Relaxed structures from a DFT study of C on Zr's site in ZrO2 (P21/c)

They can include metastable forms and reference structures, such as a clean host or a free molecule. Learned potentials proposed many of the starting structures, and made any amorphous part.

A periodic cell (CO48Zr23, charge +4), relaxed in DD-RSH-CAM:
72
Lattice="6.0144 -5.2253 -5.2696 6.0144 5.2253 -5.2696 3.4302 0 10.5104" pbc="T T T"
O 8.648 0.957 -7.152
Zr 10.1 -0.36 -6.739
Zr 7.393 2.368 -6.354
O 8.98 -1.756 -5.912
O 10.97 1.286 -5.532
O 6.211 -1.25 -5.156
O 11.374 -1.301 -5.208
O 6.274 3.875 -4.847
O 8.184 1.634 -4.498
O 7.958 -3.618 -4.261
Zr 9.929 2.608 -4.287
Zr 9.926 -2.396 -4.117
Zr 12.175 0.171 -3.824
Zr 6.929 0.185 -3.718
O 6.845 4.245 -3.63
O 8.617 -1.013 -3.37
C 7.302 -3.879 -3.223
O 6.055 -3.658 -3.061
O 10.58 1.244 -2.846
O 5.389 1.35 -2.724
O 11.013 -1.386 -2.563
O 5.934 3.874 -2.62
O 5.757 -1.273 -2.485
O 7.882 -4.196 -2.129
O 12.864 0.949 -1.98
O 7.769 0.907 -1.894
O 2.544 0.958 -1.824
Zr 9.463 -0.227 -1.573
Zr 4.195 -0.208 -1.502
Zr 14.511 -0.138 -1.541
Zr 6.59 2.303 -1.089
Zr 6.527 -2.627 -1.031
O 8.18 3.605 -0.841
O 8.226 -1.653 -0.75
O 2.987 -1.614 -0.588
O 10.128 1.28 -0.183
O 4.956 1.246 -0.088
O 5.427 -1.321 0.127
O 10.57 -1.279 0.101
O 7.343 -3.601 0.638
O 12.487 1.615 0.679
O 7.328 1.658 0.728
Zr 8.999 -2.386 1.093
Zr 8.991 2.809 1.129
Zr 6.088 0.225 1.519
Zr 11.244 0.21 1.472
O 7.786 4.277 1.841
O 7.707 -0.993 1.884
O 12.898 -1.023 1.957
O 9.678 -3.903 2.423
O 4.517 1.299 2.516
O 9.723 1.314 2.459
O 4.641 -1.38 2.669
O 10.08 -1.356 2.735
O 10.063 3.876 2.876
O 6.879 0.956 3.329
Zr 8.535 -0.207 3.703
Zr 3.495 -0.203 3.882
Zr 5.64 -2.876 4.123
Zr 10.665 -2.855 4.086
Zr 5.685 2.394 4.134
O 7.226 -1.597 4.508
O 7.4 3.537 4.534
O 9.071 -3.792 4.894
O 4.114 1.275 5.12
O 9.26 1.284 5.109
O 4.505 -1.281 5.426
O 6.421 1.595 5.977
Zr 8.085 -2.348 6.235
Zr 8.015 2.705 6.362
Zr 5.217 0.182 6.839
O 6.839 -0.998 7.205

A periodic cell (CO48Zr23, charge +3, net moment 1 μB), relaxed in DD-RSH-CAM:
72
Lattice="6.0144 -5.2253 -5.2696 6.0144 5.2253 -5.2696 3.4302 0 10.5104" pbc="T T T"
O 8.537 0.811 -7.133
Zr 10.347 -0.223 -6.92
Zr 7.414 -2.718 -6.429
Zr 7.443 2.247 -6.443
O 9.043 -1.748 -5.998
O 10.884 1.321 -5.331
O 11.4 -1.226 -5.19
O 6.221 -1.39 -5.125
O 6.122 5.196 -4.971
O 8.064 1.802 -4.449
O 8.165 -3.657 -4.321
Zr 9.967 -2.317 -4.157
Zr 9.828 2.759 -4.214
Zr 12.03 0.257 -3.813
Zr 6.919 0.179 -3.738
O 8.651 -0.925 -3.442
O 5.321 1.218 -2.771
O 10.501 1.331 -2.779
O 5.2 -3.776 -2.593
O 5.792 -1.295 -2.512
O 11.007 -1.328 -2.527
O 5.664 3.687 -2.517
O 7.843 -4.198 -2.203
O 12.85 0.962 -1.988
O 7.691 0.893 -1.905
Zr 14.427 -0.267 -1.756
O 2.508 0.929 -1.818
Zr 9.374 -0.238 -1.562
Zr 4.204 -0.198 -1.493
Zr 6.486 2.356 -1.167
Zr 6.386 -2.762 -1.135
O 8.197 3.523 -0.863
O 3.015 -1.732 -0.759
O 8.159 -1.708 -0.812
O 10.08 1.245 -0.163
O 4.927 1.289 -0.121
O 5.367 -1.288 0.109
O 10.508 -1.327 0.086
O 7.318 -3.663 0.559
O 12.424 1.63 0.739
O 7.272 1.655 0.738
Zr 8.917 -2.43 1.031
Zr 8.949 2.734 1.076
Zr 6.074 0.219 1.519
Zr 11.192 0.158 1.464
O 2.635 -0.458 1.749
O 7.714 4.247 1.778
O 7.712 -1.002 1.874
O 12.844 -0.991 1.854
C 2.148 0.706 1.874
O 9.657 1.271 2.444
O 9.617 -3.921 2.462
O 4.561 1.383 2.509
O 10.084 -1.381 2.737
O 4.829 -1.36 2.761
O 10.054 3.82 2.838
O 6.851 0.893 3.399
Zr 8.498 -0.275 3.73
Zr 3.473 -0.28 3.859
Zr 5.658 2.378 4.146
Zr 5.635 -2.865 4.16
O 7.302 -1.717 4.531
O 7.492 3.464 4.545
O 9.135 -4.111 5.082
O 4.102 1.23 5.115
O 9.267 1.268 5.115
O 4.497 -1.315 5.436
O 6.355 1.659 6.064
Zr 8.031 -2.377 6.47
Zr 7.983 2.707 6.453
Zr 5.155 0.186 6.84
O 6.833 -0.955 7.18

A periodic cell (CO48Zr23, charge +2), relaxed in DD-RSH-CAM:
72
Lattice="6.0144 -5.2253 -5.2696 6.0144 5.2253 -5.2696 3.4302 0 10.5104" pbc="T T T"
O 8.51 0.814 -7.117
Zr 10.305 -0.237 -6.886
Zr 7.363 -2.802 -6.424
Zr 7.431 2.275 -6.447
O 9.018 -1.781 -5.981
O 10.888 1.303 -5.312
O 11.386 -1.236 -5.172
O 6.206 -1.354 -5.13
O 6.045 5.111 -5.097
O 8.064 1.809 -4.445
O 8.172 -3.688 -4.332
Zr 9.939 -2.323 -4.164
Zr 9.83 2.749 -4.214
Zr 6.901 0.189 -3.754
Zr 12.058 0.234 -3.783
O 8.641 -0.92 -3.445
O 5.324 1.235 -2.792
O 10.502 1.323 -2.771
O 5.171 -3.777 -2.554
O 5.808 -1.308 -2.523
O 10.988 -1.333 -2.523
O 5.631 3.695 -2.477
O 7.822 -4.224 -2.217
O 12.85 0.974 -1.976
O 7.679 0.89 -1.9
O 2.526 0.91 -1.843
Zr 14.48 -0.193 -1.667
Zr 9.364 -0.241 -1.561
Zr 4.217 -0.219 -1.525
Zr 6.476 2.355 -1.164
Zr 6.378 -2.775 -1.129
O 8.189 3.536 -0.853
O 3.046 -1.752 -0.776
O 8.16 -1.723 -0.82
O 10.067 1.237 -0.166
O 4.932 1.269 -0.136
O 5.376 -1.302 0.108
O 10.498 -1.323 0.097
O 7.321 -3.671 0.561
O 12.399 1.629 0.747
O 7.261 1.664 0.743
Zr 8.921 -2.431 1.03
Zr 8.933 2.771 1.101
Zr 6.074 0.221 1.511
Zr 11.161 0.169 1.476
O 2.634 -0.49 1.748
O 7.717 4.248 1.803
O 7.713 -0.999 1.859
O 12.811 -0.988 1.872
C 2.13 0.673 1.861
O 9.646 -3.92 2.437
O 9.636 1.275 2.445
O 4.551 1.371 2.497
O 10.058 -1.398 2.749
O 4.826 -1.369 2.751
O 10.058 3.818 2.812
O 6.838 0.88 3.394
Zr 8.502 -0.277 3.738
Zr 3.479 -0.28 3.85
Zr 5.676 2.386 4.14
Zr 5.623 -2.872 4.167
O 7.289 -1.718 4.515
O 7.447 3.466 4.517
O 9.161 -3.97 5.068
O 4.116 1.225 5.104
O 9.268 1.292 5.102
O 4.494 -1.313 5.422
O 6.38 1.672 6.057
Zr 8.064 -2.443 6.44
Zr 7.996 2.787 6.429
Zr 5.192 0.177 6.818
O 6.854 -0.971 7.151

A periodic cell (CO48Zr23, charge +1, net moment 1 μB), relaxed in DD-RSH-CAM:
72
Lattice="6.0144 -5.2253 -5.2696 6.0144 5.2253 -5.2696 3.4302 0 10.5104" pbc="T T T"
O 8.481 0.855 -7.098
Zr 10.244 -0.224 -6.843
Zr 7.332 2.351 -6.401
O 9.006 -1.767 -5.954
O 10.878 1.309 -5.303
O 6.06 3.859 -5.236
O 6.235 -1.319 -5.129
O 11.387 -1.225 -5.136
O 8.065 1.796 -4.431
O 8.155 -3.691 -4.323
Zr 9.925 -2.307 -4.169
Zr 9.822 2.747 -4.226
Zr 4.619 2.814 -4.048
Zr 6.9 0.186 -3.758
Zr 12.083 0.238 -3.753
O 8.646 -0.908 -3.425
O 5.343 1.254 -2.779
O 10.514 1.331 -2.756
O 5.185 -3.79 -2.56
O 5.834 -1.317 -2.534
O 10.991 -1.325 -2.507
O 5.612 3.722 -2.418
O 7.834 -4.195 -2.197
O 12.877 0.977 -1.952
O 7.69 0.906 -1.876
O 2.528 0.909 -1.849
Zr 4.209 -0.235 -1.553
Zr 14.565 -0.129 -1.592
Zr 9.371 -0.224 -1.546
Zr 6.371 -2.774 -1.132
Zr 6.477 2.365 -1.144
O 3.014 -1.727 -0.759
O 8.161 -1.713 -0.821
O 8.184 3.57 -0.837
O 4.935 1.269 -0.137
O 10.07 1.264 -0.148
O 5.365 -1.3 0.088
O 10.493 -1.294 0.112
O 7.312 -3.651 0.567
O 12.42 1.626 0.729
O 7.256 1.708 0.762
Zr 8.922 -2.407 1.031
Zr 8.939 2.828 1.108
Zr 6.068 0.239 1.499
Zr 11.167 0.209 1.512
O 7.695 -0.98 1.836
O 2.582 -0.495 1.766
O 7.752 4.31 1.839
O 12.814 -0.961 1.879
C 2.12 0.687 1.881
O 9.672 -3.902 2.398
O 9.617 1.335 2.464
O 4.534 1.371 2.487
O 4.817 -1.36 2.728
O 10.029 -1.372 2.744
O 10.09 3.876 2.737
O 6.83 0.908 3.374
Zr 8.494 -0.262 3.749
Zr 3.49 -0.265 3.843
Zr 10.712 -2.82 4.083
Zr 5.674 2.393 4.144
Zr 5.633 -2.865 4.169
O 7.26 -1.667 4.508
O 7.421 3.528 4.496
O 9.148 -3.824 4.951
O 4.111 1.245 5.086
O 9.241 1.207 5.107
O 4.51 -1.296 5.392
O 6.401 1.689 6.02
Zr 8.143 -2.503 6.365
Zr 5.24 0.185 6.793
O 6.895 -0.967 7.128

A periodic cell (CO48Zr23), relaxed in DD-RSH-CAM:
72
Lattice="6.0144 -5.2253 -5.2696 6.0144 5.2253 -5.2696 3.4302 0 10.5104" pbc="T T T"
O 8.464 0.846 -7.087
Zr 10.22 -0.225 -6.849
Zr 7.3 2.426 -6.358
O 8.998 -1.776 -5.954
O 10.886 1.306 -5.296
O 6.119 3.8 -5.303
O 6.236 -1.327 -5.124
O 11.385 -1.233 -5.127
O 8.081 1.789 -4.417
O 8.15 -3.71 -4.327
Zr 9.916 -2.306 -4.168
Zr 9.835 2.74 -4.229
Zr 6.895 0.194 -3.757
Zr 12.102 0.224 -3.723
O 8.629 -0.919 -3.419
O 5.361 1.28 -2.791
O 10.521 1.322 -2.752
O 5.18 -3.779 -2.554
O 5.838 -1.314 -2.532
O 10.953 -1.325 -2.513
O 5.612 3.739 -2.424
O 7.83 -4.21 -2.202
O 7.692 0.909 -1.871
O 12.893 0.972 -1.944
O 2.528 0.9 -1.843
Zr 4.221 -0.224 -1.563
Zr 9.361 -0.23 -1.535
Zr 14.589 -0.235 -1.519
Zr 6.464 2.377 -1.161
Zr 6.367 -2.779 -1.126
O 3.053 -1.734 -0.768
O 8.151 -1.725 -0.82
O 8.184 3.58 -0.839
O 4.935 1.272 -0.147
O 10.076 1.266 -0.148
O 5.384 -1.297 0.089
O 10.451 -1.29 0.133
O 7.314 -3.666 0.574
O 12.414 1.646 0.739
O 7.261 1.703 0.747
Zr 8.917 -2.416 1.05
Zr 8.953 2.826 1.097
Zr 11.178 0.217 1.532
Zr 6.074 0.251 1.497
O 7.693 -0.98 1.839
O 2.604 -0.501 1.768
O 12.834 -0.932 1.867
C 2.122 0.671 1.877
O 7.75 4.267 1.874
O 9.685 -3.897 2.411
O 9.602 1.347 2.471
O 4.525 1.362 2.477
O 4.829 -1.37 2.725
O 10.113 3.883 2.697
O 10.024 -1.371 2.757
O 6.831 0.921 3.367
Zr 3.502 -0.268 3.838
Zr 8.495 -0.253 3.75
Zr 10.692 -2.841 4.087
Zr 5.653 -2.882 4.159
Zr 5.66 2.414 4.163
O 7.265 -1.663 4.503
O 7.201 3.64 4.521
O 9.132 -3.837 4.963
O 4.094 1.244 5.099
O 9.233 1.188 5.115
O 4.52 -1.287 5.379
O 6.428 1.687 6.005
Zr 8.145 -2.503 6.364
Zr 8.124 2.887 6.356
Zr 5.254 0.212 6.782
O 6.91 -0.95 7.119

A periodic cell (CO48Zr23, charge -1, net moment 1 μB), relaxed in DD-RSH-CAM:
72
Lattice="6.0144 -5.2253 -5.2696 6.0144 5.2253 -5.2696 3.4302 0 10.5104" pbc="T T T"
O 8.468 0.845 -7.076
Zr 10.23 -0.224 -6.822
Zr 7.301 -2.881 -6.366
Zr 7.301 2.422 -6.358
O 9.007 -1.758 -5.958
O 10.905 1.305 -5.302
O 6.115 3.794 -5.308
O 6.242 -1.328 -5.107
O 11.383 -1.243 -5.113
O 8.212 -3.676 -4.383
O 8.086 1.791 -4.423
Zr 9.81 2.824 -4.208
Zr 9.881 -2.34 -4.149
Zr 6.905 0.2 -3.752
Zr 12.076 0.238 -3.727
O 8.631 -0.908 -3.409
O 5.367 1.279 -2.792
O 10.51 1.358 -2.757
O 5.164 -3.781 -2.559
O 5.85 -1.325 -2.516
O 10.945 -1.308 -2.492
O 5.61 3.738 -2.412
O 7.844 -4.192 -2.198
O 2.55 0.895 -1.852
O 7.694 0.917 -1.868
O 12.88 0.981 -1.942
Zr 4.244 -0.233 -1.553
Zr 9.362 -0.224 -1.524
Zr 14.582 -0.23 -1.525
Zr 6.411 -2.838 -1.15
Zr 6.47 2.385 -1.147
O 3.05 -1.729 -0.775
O 8.161 -1.71 -0.8
O 8.185 3.583 -0.837
O 4.958 1.269 -0.149
O 10.077 1.273 -0.149
O 5.384 -1.292 0.102
O 10.462 -1.279 0.15
O 7.331 -3.67 0.587
O 7.28 1.699 0.75
O 12.407 1.657 0.748
Zr 8.938 -2.418 1.063
Zr 8.959 2.846 1.089
Zr 6.083 0.246 1.503
Zr 11.186 0.218 1.541
O 7.71 -0.982 1.85
O 2.714 -0.517 1.769
C 1.892 0.581 1.779
O 12.844 -0.925 1.871
O 7.741 4.271 1.877
O 9.697 -3.911 2.419
O 4.578 1.384 2.488
O 9.617 1.352 2.471
O 4.873 -1.346 2.748
O 10.114 3.886 2.697
O 10.039 -1.385 2.775
O 6.864 0.928 3.374
Zr 8.516 -0.267 3.754
Zr 3.457 -0.216 3.773
Zr 5.64 -2.856 4.16
Zr 5.668 2.41 4.157
O 7.272 -1.661 4.51
O 7.2 3.651 4.528
O 9.119 -3.842 4.965
O 9.242 1.184 5.116
O 4.101 1.266 5.091
O 4.512 -1.271 5.379
O 6.439 1.686 6.004
Zr 8.15 -2.506 6.372
Zr 8.129 2.895 6.362
Zr 5.259 0.208 6.774
O 6.921 -0.954 7.122

A periodic cell (CO48Zr23, charge -2), relaxed in DD-RSH-CAM:
72
Lattice="6.0144 -5.2253 -5.2696 6.0144 5.2253 -5.2696 3.4302 0 10.5104" pbc="T T T"
O 8.461 0.818 -7.059
Zr 10.258 -0.212 -6.831
Zr 7.3 -2.872 -6.388
Zr 7.311 2.417 -6.358
O 9.011 -1.758 -5.962
O 10.917 1.281 -5.294
O 6.257 -1.336 -5.106
O 11.394 -1.245 -5.102
O 8.287 -3.776 -4.474
O 8.091 1.794 -4.412
Zr 9.903 -2.345 -4.166
Zr 9.848 2.824 -4.203
Zr 4.729 -2.514 -4.124
Zr 6.916 0.187 -3.748
Zr 12.072 0.255 -3.694
O 8.625 -0.951 -3.399
O 5.374 1.258 -2.792
O 10.49 1.359 -2.743
O 5.124 -3.781 -2.559
O 5.862 -1.343 -2.514
O 10.948 -1.302 -2.488
O 5.599 3.706 -2.405
O 2.555 0.892 -1.86
O 7.692 0.889 -1.86
O 12.82 0.923 -1.847
O 7.765 -4.233 -1.643
Zr 4.261 -0.245 -1.556
Zr 9.374 -0.225 -1.51
Zr 14.573 -0.225 -1.517
Zr 6.464 -2.874 -1.117
Zr 6.488 2.375 -1.139
O 8.21 3.513 -0.864
O 3.061 -1.752 -0.799
O 8.177 -1.673 -0.752
O 4.964 1.277 -0.146
O 10.065 1.287 -0.134
O 5.37 -1.256 0.114
O 10.491 -1.252 0.154
O 7.259 1.725 0.783
O 12.383 1.704 0.781
O 7.22 -3.466 0.85
Zr 8.937 -2.385 1.097
Zr 8.961 2.853 1.079
C 1.807 0.307 1.24
Zr 6.054 0.237 1.526
Zr 11.198 0.237 1.542
O 2.824 -0.492 1.645
O 7.766 4.327 1.85
O 7.744 -0.891 1.855
O 12.861 -0.907 1.851
O 9.699 -3.902 2.434
O 4.56 1.41 2.516
O 9.622 1.367 2.483
O 4.886 -1.347 2.732
O 10.123 3.895 2.692
O 10.041 -1.379 2.774
O 6.842 0.927 3.408
Zr 8.505 -0.251 3.76
Zr 3.341 -0.124 3.752
Zr 5.611 -2.819 4.16
Zr 5.65 2.416 4.18
O 7.278 -1.669 4.491
O 7.202 3.631 4.516
O 9.107 -3.824 4.945
O 9.245 1.171 5.127
O 4.1 1.288 5.134
O 9.521 3.754 5.167
O 4.495 -1.25 5.375
O 6.441 1.693 6.023
Zr 8.129 2.88 6.364
Zr 5.25 0.203 6.771
O 6.938 -0.942 7.107

A periodic cell (CO48Zr23, charge +4), relaxed in r2SCAN:
72
Lattice="6.0144 -5.2253 -5.2696 6.0144 5.2253 -5.2696 3.4302 0 10.5104" pbc="T T T"
O 8.668 0.981 -7.133
Zr 10.157 -0.334 -6.771
Zr 7.387 2.38 -6.352
O 9.01 -1.753 -5.954
O 10.964 1.282 -5.525
O 6.239 -1.26 -5.16
O 11.417 -1.305 -5.238
O 6.302 3.91 -4.919
O 8.148 1.696 -4.438
Zr 9.919 2.637 -4.27
O 7.921 -3.643 -4.238
Zr 9.931 -2.394 -4.139
Zr 12.161 0.172 -3.822
Zr 6.926 0.174 -3.718
O 6.907 4.283 -3.687
O 8.623 -1.002 -3.41
C 7.249 -3.937 -3.222
O 5.971 -3.729 -3.032
O 10.55 1.257 -2.832
O 5.367 1.35 -2.706
O 11.046 -1.377 -2.587
O 5.973 3.885 -2.634
O 5.774 -1.299 -2.499
O 7.817 -4.28 -2.089
O 12.841 0.93 -1.944
O 2.534 0.949 -1.793
O 7.745 0.851 -1.847
Zr 9.475 -0.229 -1.572
Zr 4.207 -0.204 -1.495
Zr 14.525 -0.135 -1.531
Zr 6.585 2.308 -1.092
Zr 6.528 -2.658 -1.039
O 8.209 3.57 -0.884
O 8.266 -1.72 -0.804
O 2.975 -1.594 -0.577
O 10.094 1.28 -0.163
O 4.922 1.257 -0.079
O 5.432 -1.306 0.117
O 10.598 -1.273 0.082
O 7.331 -3.576 0.673
O 12.469 1.64 0.705
O 7.299 1.683 0.766
Zr 9.015 -2.388 1.092
Zr 8.998 2.81 1.126
Zr 6.066 0.213 1.525
Zr 11.238 0.212 1.48
O 7.724 -0.975 1.849
O 7.814 4.315 1.803
O 12.941 -0.974 1.904
O 9.652 -3.895 2.444
O 4.46 1.307 2.526
O 9.698 1.316 2.482
O 4.678 -1.361 2.658
O 10.118 -1.342 2.724
O 10.09 3.88 2.853
O 6.842 0.919 3.367
Zr 8.543 -0.204 3.703
Zr 3.494 -0.19 3.874
Zr 5.623 -2.856 4.12
Zr 10.67 -2.85 4.102
Zr 5.674 2.398 4.136
O 7.241 -1.611 4.48
O 7.428 3.498 4.492
O 9.07 -3.811 4.933
O 4.096 1.273 5.147
O 9.244 1.275 5.126
O 4.54 -1.29 5.413
O 6.404 1.631 6.016
Zr 8.086 -2.36 6.253
Zr 8.036 2.708 6.355
Zr 5.205 0.179 6.843
O 6.845 -0.992 7.194
